Relaxed structures: InGe2BiSe5

The amount of Sb in InGe2BiSe5 was varied, by putting it in place of one Ge atom (site 2 of 2) in cells of 36 and 18 atoms. In each cell the atoms and the lattice relaxed.

Sb substituting for Ge (site 2 of 2) in InGe2BiSe5 (P3m1), 12.5% Sb, relaxed in rev-vdW-DF2 (VASP):
{"group": "P3m1", "cell": {"a": 8.051, "c": 16.46}, "sites": [["Bi", "1b", "1/3", "2/3", 0.8938], ["Bi", "3d", 0.3334, 0.1667, 0.8881], ["Ge", "1a", 0, 0, 0.3404], ["Ge", "3d", 0.0012, 0.5006, 0.3411], ["Ge", "3d", 0.0036, 0.5018, 0.6556], ["In", "1c", "2/3", "1/3", 0.1215], ["In", "3d", 0.1661, 0.3322, 0.1202], ["Sb", "1a", 0, 0, 0.6533], ["Se", "1a", 0, 0, 0.0103], ["Se", "1b", "1/3", "2/3", 0.2049], ["Se", "1b", "1/3", "2/3", 0.5761], ["Se", "1c", "2/3", "1/3", 0.4202], ["Se", "1c", "2/3", "1/3", 0.7865], ["Se", "3d", 0.167, 0.334, 0.4191], ["Se", "3d", 0.1687, 0.3373, 0.7862], ["Se", "3d", 0.3328, 0.1664, 0.206], ["Se", "3d", 0.3429, 0.1715, 0.5724], ["Se", "3d", 0.5003, 0.0007, 0.009]]}

Sb substituting for Ge (site 2 of 2) in InGe2BiSe5 (P3m1), 25% Sb, relaxed in rev-vdW-DF2 (VASP) (doubtful):
18
Lattice="2.014 3.4883 0 -4.0279 0 0 0 0 32.9702" pbc="T T T"
Se 0 0 0.159
In -2.014 1.163 1.928
Se 0 2.326 3.349
Ge 0 0 5.53
Se -2.014 1.163 6.827
Se 0 2.326 9.291
Sb 0 0 10.857
Se -2.014 1.163 12.83
Bi 0 2.326 14.762
Se 0 0 16.568
In -2.014 1.163 18.59
Se 0 2.326 20.005
Ge 0 0 22.214
Se -2.014 1.163 23.512
Se 0 2.326 26.008
Ge 0 0 27.278
Se -2.014 1.163 29.439
Bi 0 2.326 31.1
